Relaxed structures: Zn6Te5Se

The amount of In in Zn6Te5Se was varied, by putting it in place of one Zn atom (site 3 of 3) in cells of 36 and 12 atoms. In each cell the atoms and the lattice relaxed.

Zn6Te5Se (P31m), relaxed in LDA (GPAW):
{"group": "P31m", "cell": {"a": 7.214, "c": 6.86}, "sites": [["Se", "1a", 0, 0, 0.1243], ["Te", "2b", "1/3", "2/3", 0.1256], ["Te", "3c", 0, 0.3279, 0.6264], ["Zn", "1a", 0, 0, 0.4779], ["Zn", "2b", "1/3", "2/3", 0.5023], ["Zn", "3c", 0, 0.3172, 0.0043]]}

In substituting for Zn (site 3 of 3) in Zn6Te5Se (P31m), 5.56% In, spin-polarized, relaxed in PBEsol (VASP):
{"group": "R3m", "cell": {"a": 12.784, "c": 21.052}, "sites": [["In", "3a", 0, 0, 0.7148], ["Se", "3a", 0, 0, 0.263], ["Se", "3a", 0, 0, 0.5861], ["Se", "3a", 0, 0, 0.9308], ["Te", "9b", 0.2157, 0.4315, 0.4361], ["Te", "9b", 0.2187, 0.1094, 0.0977], ["Te", "9b", 0.2189, 0.1095, 0.4291], ["Te", "18c", 0.0003, 0.3348, 0.9309], ["Zn", "3a", 0, 0, 0.0485], ["Zn", "3a", 0, 0, 0.3805], ["Zn", "9b", 0.2114, 0.1057, 0.2239], ["Zn", "9b", 0.2133, 0.1067, 0.8946], ["Zn", "9b", 0.2147, 0.1073, 0.554], ["Zn", "18c", 0.0013, 0.3361, 0.7223]]}

In substituting for Zn (site 3 of 3) in Zn6Te5Se (P31m), 5.56% In, spin-polarized, relaxed in LDA (CP2K) (doubtful):
{"group": "R3m", "cell": {"a": 12.681, "c": 20.907}, "sites": [["In", "3a", 0, 0, 0.3812], ["Se", "3a", 0, 0, 0.2526], ["Se", "3a", 0, 0, 0.5976], ["Se", "3a", 0, 0, 0.9297], ["Te", "9b", 0.2158, 0.4317, 0.1029], ["Te", "9b", 0.2186, 0.1093, 0.7645], ["Te", "9b", 0.2188, 0.1094, 0.0958], ["Te", "18c", 0.0003, 0.3348, 0.5976], ["Zn", "3a", 0, 0, 0.047], ["Zn", "3a", 0, 0, 0.7151], ["Zn", "9b", 0.2111, 0.1056, 0.8906], ["Zn", "9b", 0.2129, 0.1065, 0.5613], ["Zn", "9b", 0.2144, 0.1072, 0.2207], ["Zn", "18c", 0.0013, 0.3361, 0.389]]}

In substituting for Zn (site 3 of 3) in Zn6Te5Se (P31m), 16.7% In, relaxed in r2SCAN (VASP):
{"group": "P31m", "cell": {"a": 7.46, "c": 7.276}, "sites": [["In", "1a", 0, 0, 0.4651], ["Se", "1a", 0, 0, 0.076], ["Te", "2b", "1/3", "2/3", 0.1354], ["Te", "3c", 0, 0.6458, 0.641], ["Zn", "2b", "1/3", "2/3", 0.5009], ["Zn", "3c", 0, 0.6724, 0.0044]]}

In substituting for Zn (site 3 of 3) in Zn6Te5Se (P31m), 16.7% In, relaxed in PBEsol (VASP):
{"group": "P31m", "cell": {"a": 7.405, "c": 7.222}, "sites": [["In", "1a", 0, 0, 0.5331], ["Se", "1a", 0, 0, 0.9211], ["Te", "2b", "1/3", "2/3", 0.866], ["Te", "3c", 0, 0.6453, 0.3587], ["Zn", "2b", "1/3", "2/3", 0.501], ["Zn", "3c", 0, 0.6728, 0.9953]]}

In substituting for Zn (site 3 of 3) in Zn6Te5Se (P31m), 16.7% In, relaxed in LDA (GPAW):
{"group": "P31m", "cell": {"a": 7.288, "c": 7.116}, "sites": [["In", "1a", 0, 0, 0.5338], ["Se", "1a", 0, 0, 0.9221], ["Te", "2b", "1/3", "2/3", 0.8655], ["Te", "3c", 0, 0.6458, 0.3584], ["Zn", "2b", "1/3", "2/3", 0.5009], ["Zn", "3c", 0, 0.6721, 0.9953]]}
